Relaxed structures: Bi

Films of Bi with (11-20) faces were cut to different thicknesses. Each has the bulk's composition, and bare surfaces. The in-plane lattice was held at the bulk's, and all atoms relaxed.

The (11-20) surface of Bi (R-3m), 11.5 Å film, relaxed in PBE (GPAW):
10
Lattice="6.6552 0.0038 0 -0.349 4.8142 0 0 0 22.1662" pbc="T T F"
Bi 1.465 0.1 6.68
Bi 4.841 4.718 6.68
Bi 4.709 2.33 8.729
Bi 1.598 2.488 8.729
Bi 1.451 0.119 11.083
Bi 4.855 4.699 11.083
Bi 4.709 2.33 13.437
Bi 1.598 2.488 13.437
Bi 1.465 0.1 15.487
Bi 4.841 4.718 15.487
